Relaxed structures: Sc3Ru2Ga

Biaxial strain was applied to Sc3Ru2Ga in the (001) plane. Positive strain is tensile. Indices refer to the conventional cell of the ordered crystal (P4/mmm). The atoms and the rest of the lattice relaxed, so that the only stress is the imposed one.

Sc3Ru2Ga (P4/mmm), relaxed in PBEsol (our DFT code):
{"group": "P4/mmm", "cell": {"a": 3.228, "c": 9.617}, "sites": [["Ga", "1d", 0.5, 0.5, 0.5], ["Ru", "2h", 0.5, 0.5, 0.1667], ["Sc", "1a", 0, 0, 0], ["Sc", "2g", 0, 0, 0.3174]]}

Sc3Ru2Ga (P4/mmm), relaxed in r2SCAN+D3(BJ)-ATM (our DFT code):
{"group": "P4/mmm", "cell": {"a": 3.249, "c": 9.643}, "sites": [["Ga", "1d", 0.5, 0.5, 0.5], ["Ru", "2h", 0.5, 0.5, 0.167], ["Sc", "1a", 0, 0, 0], ["Sc", "2g", 0, 0, 0.3176]]}

Sc3Ru2Ga (P4/mmm), relaxed in TM (VASP):
{"group": "P4/mmm", "cell": {"a": 3.257, "c": 9.61}, "sites": [["Ga", "1d", 0.5, 0.5, 0.5], ["Ru", "2h", 0.5, 0.5, 0.1675], ["Sc", "1a", 0, 0, 0], ["Sc", "2g", 0, 0, 0.3201]]}

Sc3Ru2Ga (P4/mmm), relaxed in HSE06 (our DFT code):
{"group": "P4/mmm", "cell": {"a": 3.264, "c": 9.649}, "sites": [["Ga", "1d", 0.5, 0.5, 0.5], ["Ru", "2h", 0.5, 0.5, 0.1677], ["Sc", "1a", 0, 0, 0], ["Sc", "2g", 0, 0, 0.3157]]}

Sc3Ru2Ga (P4/mmm), -2% biaxial strain in the (001) plane, relaxed in r2SCAN (our DFT code):
{"group": "P4/mmm", "cell": {"a": 3.194, "c": 9.872}, "sites": [["Ga", "1d", 0.5, 0.5, 0.5], ["Ru", "2h", 0.5, 0.5, 0.1652], ["Sc", "1a", 0, 0, 0], ["Sc", "2g", 0, 0, 0.316]]}

Sc3Ru2Ga (P4/mmm), -2% biaxial strain in the (001) plane, relaxed in PBEsol (our DFT code):
{"group": "P4/mmm", "cell": {"a": 3.163, "c": 9.816}, "sites": [["Ga", "1d", 0.5, 0.5, 0.5], ["Ru", "2h", 0.5, 0.5, 0.1649], ["Sc", "1a", 0, 0, 0], ["Sc", "2g", 0, 0, 0.316]]}

Sc3Ru2Ga (P4/mmm), -2% biaxial strain in the (001) plane, relaxed in r2SCAN+D3(BJ)-ATM (our DFT code):
{"group": "P4/mmm", "cell": {"a": 3.184, "c": 9.835}, "sites": [["Ga", "1d", 0.5, 0.5, 0.5], ["Ru", "2h", 0.5, 0.5, 0.1652], ["Sc", "1a", 0, 0, 0], ["Sc", "2g", 0, 0, 0.3164]]}

Sc3Ru2Ga (P4/mmm), -2% biaxial strain in the (001) plane, relaxed in TM (VASP):
{"group": "P4/mmm", "cell": {"a": 3.19, "c": 9.838}, "sites": [["Ga", "1d", 0.5, 0.5, 0.5], ["Ru", "2h", 0.5, 0.5, 0.1654], ["Sc", "1a", 0, 0, 0], ["Sc", "2g", 0, 0, 0.3182]]}

Sc3Ru2Ga (P4/mmm), -2% biaxial strain in the (001) plane, relaxed in HSE06 (our DFT code):
{"group": "P4/mmm", "cell": {"a": 3.199, "c": 9.816}, "sites": [["Ga", "1d", 0.5, 0.5, 0.5], ["Ru", "2h", 0.5, 0.5, 0.1659], ["Sc", "1a", 0, 0, 0], ["Sc", "2g", 0, 0, 0.3141]]}

Sc3Ru2Ga (P4/mmm), -1% biaxial strain in the (001) plane, relaxed in r2SCAN (our DFT code):
{"group": "P4/mmm", "cell": {"a": 3.226, "c": 9.777}, "sites": [["Ga", "1d", 0.5, 0.5, 0.5], ["Ru", "2h", 0.5, 0.5, 0.166], ["Sc", "1a", 0, 0, 0], ["Sc", "2g", 0, 0, 0.3166]]}

Sc3Ru2Ga (P4/mmm), -1% biaxial strain in the (001) plane, relaxed in PBEsol (our DFT code):
{"group": "P4/mmm", "cell": {"a": 3.195, "c": 9.716}, "sites": [["Ga", "1d", 0.5, 0.5, 0.5], ["Ru", "2h", 0.5, 0.5, 0.1658], ["Sc", "1a", 0, 0, 0], ["Sc", "2g", 0, 0, 0.3167]]}

Sc3Ru2Ga (P4/mmm), -1% biaxial strain in the (001) plane, relaxed in r2SCAN+D3(BJ)-ATM (our DFT code):
{"group": "P4/mmm", "cell": {"a": 3.216, "c": 9.739}, "sites": [["Ga", "1d", 0.5, 0.5, 0.5], ["Ru", "2h", 0.5, 0.5, 0.1661], ["Sc", "1a", 0, 0, 0], ["Sc", "2g", 0, 0, 0.317]]}

Sc3Ru2Ga (P4/mmm), -1% biaxial strain in the (001) plane, relaxed in TM (VASP):
{"group": "P4/mmm", "cell": {"a": 3.223, "c": 9.725}, "sites": [["Ga", "1d", 0.5, 0.5, 0.5], ["Ru", "2h", 0.5, 0.5, 0.1662], ["Sc", "1a", 0, 0, 0], ["Sc", "2g", 0, 0, 0.3188]]}

Sc3Ru2Ga (P4/mmm), -1% biaxial strain in the (001) plane, relaxed in HSE06 (our DFT code):
{"group": "P4/mmm", "cell": {"a": 3.231, "c": 9.728}, "sites": [["Ga", "1d", 0.5, 0.5, 0.5], ["Ru", "2h", 0.5, 0.5, 0.1668], ["Sc", "1a", 0, 0, 0], ["Sc", "2g", 0, 0, 0.315]]}

Sc3Ru2Ga (P4/mmm), +1% biaxial strain in the (001) plane, relaxed in r2SCAN (our DFT code):
{"group": "P4/mmm", "cell": {"a": 3.292, "c": 9.586}, "sites": [["Ga", "1d", 0.5, 0.5, 0.5], ["Ru", "2h", 0.5, 0.5, 0.168], ["Sc", "1a", 0, 0, 0], ["Sc", "2g", 0, 0, 0.3177]]}

Sc3Ru2Ga (P4/mmm), +1% biaxial strain in the (001) plane, relaxed in PBEsol (our DFT code):
{"group": "P4/mmm", "cell": {"a": 3.26, "c": 9.516}, "sites": [["Ga", "1d", 0.5, 0.5, 0.5], ["Ru", "2h", 0.5, 0.5, 0.1678], ["Sc", "1a", 0, 0, 0], ["Sc", "2g", 0, 0, 0.3182]]}

Sc3Ru2Ga (P4/mmm), +1% biaxial strain in the (001) plane, relaxed in r2SCAN+D3(BJ)-ATM (our DFT code):
{"group": "P4/mmm", "cell": {"a": 3.281, "c": 9.548}, "sites": [["Ga", "1d", 0.5, 0.5, 0.5], ["Ru", "2h", 0.5, 0.5, 0.168], ["Sc", "1a", 0, 0, 0], ["Sc", "2g", 0, 0, 0.3181]]}

Sc3Ru2Ga (P4/mmm), +1% biaxial strain in the (001) plane, relaxed in TM (VASP):
{"group": "P4/mmm", "cell": {"a": 3.288, "c": 9.524}, "sites": [["Ga", "1d", 0.5, 0.5, 0.5], ["Ru", "2h", 0.5, 0.5, 0.1682], ["Sc", "1a", 0, 0, 0], ["Sc", "2g", 0, 0, 0.3201]]}

Sc3Ru2Ga (P4/mmm), +1% biaxial strain in the (001) plane, relaxed in HSE06 (our DFT code):
{"group": "P4/mmm", "cell": {"a": 3.297, "c": 9.569}, "sites": [["Ga", "1d", 0.5, 0.5, 0.5], ["Ru", "2h", 0.5, 0.5, 0.1685], ["Sc", "1a", 0, 0, 0], ["Sc", "2g", 0, 0, 0.3163]]}

Sc3Ru2Ga (P4/mmm), +2% biaxial strain in the (001) plane, relaxed in r2SCAN (our DFT code):
{"group": "P4/mmm", "cell": {"a": 3.324, "c": 9.495}, "sites": [["Ga", "1d", 0.5, 0.5, 0.5], ["Ru", "2h", 0.5, 0.5, 0.169], ["Sc", "1a", 0, 0, 0], ["Sc", "2g", 0, 0, 0.3182]]}

Sc3Ru2Ga (P4/mmm), +2% biaxial strain in the (001) plane, relaxed in PBEsol (our DFT code):
{"group": "P4/mmm", "cell": {"a": 3.292, "c": 9.414}, "sites": [["Ga", "1d", 0.5, 0.5, 0.5], ["Ru", "2h", 0.5, 0.5, 0.1689], ["Sc", "1a", 0, 0, 0], ["Sc", "2g", 0, 0, 0.3189]]}

Sc3Ru2Ga (P4/mmm), +2% biaxial strain in the (001) plane, relaxed in r2SCAN+D3(BJ)-ATM (our DFT code):
{"group": "P4/mmm", "cell": {"a": 3.314, "c": 9.456}, "sites": [["Ga", "1d", 0.5, 0.5, 0.5], ["Ru", "2h", 0.5, 0.5, 0.1691], ["Sc", "1a", 0, 0, 0], ["Sc", "2g", 0, 0, 0.3187]]}

Sc3Ru2Ga (P4/mmm), +2% biaxial strain in the (001) plane, relaxed in TM (VASP):
{"group": "P4/mmm", "cell": {"a": 3.32, "c": 9.431}, "sites": [["Ga", "1d", 0.5, 0.5, 0.5], ["Ru", "2h", 0.5, 0.5, 0.1693], ["Sc", "1a", 0, 0, 0], ["Sc", "2g", 0, 0, 0.3208]]}

Sc3Ru2Ga (P4/mmm), +2% biaxial strain in the (001) plane, relaxed in HSE06 (our DFT code):
{"group": "P4/mmm", "cell": {"a": 3.329, "c": 9.494}, "sites": [["Ga", "1d", 0.5, 0.5, 0.5], ["Ru", "2h", 0.5, 0.5, 0.1694], ["Sc", "1a", 0, 0, 0], ["Sc", "2g", 0, 0, 0.3168]]}

Sc3Ru2Ga (P4/mmm), +2% biaxial strain in the (001) plane, other dimensions held, relaxed in r2SCAN (our DFT code):
{"group": "P4/mmm", "cell": {"a": 3.324, "c": 9.682}, "sites": [["Ga", "1d", 0.5, 0.5, 0.5], ["Ru", "2h", 0.5, 0.5, 0.1677], ["Sc", "1a", 0, 0, 0], ["Sc", "2g", 0, 0, 0.3161]]}

Sc3Ru2Ga (P4/mmm), +2% biaxial strain in the (001) plane, other dimensions held, relaxed in PBEsol (our DFT code):
{"group": "P4/mmm", "cell": {"a": 3.292, "c": 9.617}, "sites": [["Ga", "1d", 0.5, 0.5, 0.5], ["Ru", "2h", 0.5, 0.5, 0.1674], ["Sc", "1a", 0, 0, 0], ["Sc", "2g", 0, 0, 0.3165]]}

Sc3Ru2Ga (P4/mmm), +2% biaxial strain in the (001) plane, other dimensions held, relaxed in r2SCAN+D3(BJ)-ATM (our DFT code):
{"group": "P4/mmm", "cell": {"a": 3.314, "c": 9.643}, "sites": [["Ga", "1d", 0.5, 0.5, 0.5], ["Ru", "2h", 0.5, 0.5, 0.1678], ["Sc", "1a", 0, 0, 0], ["Sc", "2g", 0, 0, 0.3167]]}

Sc3Ru2Ga (P4/mmm), +2% biaxial strain in the (001) plane, other dimensions held, relaxed in TM (VASP):
{"group": "P4/mmm", "cell": {"a": 3.32, "c": 9.627}, "sites": [["Ga", "1d", 0.5, 0.5, 0.5], ["Ru", "2h", 0.5, 0.5, 0.1678], ["Sc", "1a", 0, 0, 0], ["Sc", "2g", 0, 0, 0.3182]]}

Sc3Ru2Ga (P4/mmm), +2% biaxial strain in the (001) plane, other dimensions held, relaxed in HSE06 (our DFT code):
{"group": "P4/mmm", "cell": {"a": 3.329, "c": 9.646}, "sites": [["Ga", "1d", 0.5, 0.5, 0.5], ["Ru", "2h", 0.5, 0.5, 0.1683], ["Sc", "1a", 0, 0, 0], ["Sc", "2g", 0, 0, 0.3147]]}
